Crystal record: BeCd2PbSe4 (Pmm2)

This crystal was modelled from BeCd2HgTe4 (Pmm2; itself made from CdTe by substitution) by replacing Te by Se, then replacing Hg by Pb.

The geometry is from PBEsol (VASP, 450 eV cutoff) under symmetry constraints. Single-point runs followed with the hybrid HSE06@PBE (GPAW). Values from the machine-learned potential PET-OMat-S follow a separate relaxation.

Computing times, on virtual CPUs of a shared server
Method | k-points | One run
PBEsol (VASP) | 6×3×4 | not given
GLLB-SC (GPAW) | 6×3×4 | 1.7 min on 2 CPUs
HSE06@PBE (GPAW) | 3×2×2 | 84 s on 2 CPUs
PET-OMat-S | n/a | under 1 s on 1 CPU
One run is the wall time to compute the 8-atom cell from scratch, at fixed geometry with those k-points, plus any analysis of its bands, orbitals and charges, which differs between methods.

Spin-orbit coupling is left out of the properties listed below, though the crystal holds Pb.

The crystal is orthorhombic (Pmm2). Its primitive cell in JSON:
{"lattice_angstrom": [[4.0915, 0.0, 0.0], [0.0, -9.2547, 0.0], [0.0, 0.0, -5.5831]], "species": ["Be", "Cd", "Cd", "Se", "Se", "Se", "Se", "Pb"], "fractional": [[0.0, 0.0, 0.9775], [0.5, 0.2158, 0.4877], [0.5, 0.7842, 0.4877], [0.5, 0.0, 0.1814], [0.0, 0.2026, 0.7774], [0.5, 0.5, 0.3338], [0.0, 0.7974, 0.7774], [0.0, 0.5, 0.9771]]}

Property | Method and value
Band gap (eV) | PBEsol gives 0.68, HSE06@PBE gives 1.36
Formation energy (eV/atom) | PBEsol gives −0.505, PET-OMat-S gives −0.562
Volume per atom (Å³) | PBEsol gives 26.43, PET-OMat-S gives 27.96
Harmonic-mean electron mass (m_e) | PBEsol gives 0.178
Harmonic-mean hole mass (m_e) | PBEsol gives 0.42

In PBEsol the gap is indirect; the valence edge is mainly Se p; the conduction edge is mainly Cd s and Se s.

At 0 K, PET-OMat-S finds a vibration that is very soft or unstable.